Relaxed structures: MnFe2Al

In MnFe2Al, one Mn atom in 8 was replaced by Ti, V or Zn. All runs used one cell of 32 atoms, in which the atoms and the lattice relaxed.

MnFe2Al (Fm-3m), spin-polarized, not the ground state, relaxed in r2SCAN:
{"group": "Fm-3m", "cell": {"a": 5.841}, "sites": [["Al", "4b", 0, 0, 0.5], ["Fe", "8c", 0.25, 0.25, 0.25], ["Mn", "4a", 0, 0, 0]]}

Ti substituting for Mn in MnFe2Al (Fm-3m), 1 in 8, spin-polarized, not the ground state, relaxed in r2SCAN (doubtful):
{"group": "Fm-3m", "cell": {"a": 11.71}, "sites": [["Al", "8c", 0.25, 0.25, 0.25], ["Al", "24e", 0, 0, 0.2517], ["Fe", "32f", 0.1253, 0.1253, 0.1253], ["Fe", "32f", 0.1253, 0.1253, 0.3747], ["Mn", "4b", 0, 0, 0.5], ["Mn", "24d", 0, 0.25, 0.25], ["Ti", "4a", 0, 0, 0]]}

Ti substituting for Mn in MnFe2Al (Fm-3m), 1 in 8, spin-polarized, not the ground state, relaxed in PBEsol:
{"group": "Fm-3m", "cell": {"a": 11.234}, "sites": [["Al", "8c", 0.25, 0.25, 0.25], ["Al", "24e", 0, 0, 0.2509], ["Fe", "32f", 0.125, 0.125, 0.375], ["Fe", "32f", 0.127, 0.127, 0.127], ["Mn", "4b", 0, 0, 0.5], ["Mn", "24d", 0, 0.25, 0.25], ["Ti", "4a", 0, 0, 0]]}

V substituting for Mn in MnFe2Al (Fm-3m), 1 in 8, spin-polarized, not the ground state, relaxed in r2SCAN (doubtful):
{"group": "Fm-3m", "cell": {"a": 11.68}, "sites": [["Al", "8c", 0.25, 0.25, 0.25], ["Al", "24e", 0, 0, 0.2521], ["Fe", "32f", 0.1235, 0.1235, 0.1235], ["Fe", "32f", 0.1254, 0.1254, 0.3746], ["Mn", "4b", 0, 0, 0.5], ["Mn", "24d", 0, 0.25, 0.25], ["V", "4a", 0, 0, 0]]}

V substituting for Mn in MnFe2Al (Fm-3m), 1 in 8, spin-polarized, not the ground state, relaxed in PBEsol:
{"group": "Fm-3m", "cell": {"a": 11.209}, "sites": [["Al", "8c", 0.25, 0.25, 0.25], ["Al", "24e", 0, 0, 0.2509], ["Fe", "32f", 0.1251, 0.1251, 0.3749], ["Fe", "32f", 0.1252, 0.1252, 0.1252], ["Mn", "4b", 0, 0, 0.5], ["Mn", "24d", 0, 0.25, 0.25], ["V", "4a", 0, 0, 0]]}

Zn substituting for Mn in MnFe2Al (Fm-3m), 1 in 8, spin-polarized, not the ground state, relaxed in r2SCAN:
{"group": "Fm-3m", "cell": {"a": 11.699}, "sites": [["Al", "8c", 0.25, 0.25, 0.25], ["Al", "24e", 0, 0, 0.2554], ["Fe", "32f", 0.1232, 0.1232, 0.1232], ["Fe", "32f", 0.1263, 0.1263, 0.3737], ["Mn", "4b", 0, 0, 0.5], ["Mn", "24d", 0, 0.25, 0.25], ["Zn", "4a", 0, 0, 0]]}

Zn substituting for Mn in MnFe2Al (Fm-3m), 1 in 8, spin-polarized, not the ground state, relaxed in PBEsol:
{"group": "Fm-3m", "cell": {"a": 11.219}, "sites": [["Al", "8c", 0.25, 0.25, 0.25], ["Al", "24e", 0, 0, 0.2499], ["Fe", "32f", 0.1248, 0.1248, 0.3752], ["Fe", "32f", 0.1272, 0.1272, 0.1272], ["Mn", "4b", 0, 0, 0.5], ["Mn", "24d", 0, 0.25, 0.25], ["Zn", "4a", 0, 0, 0]]}
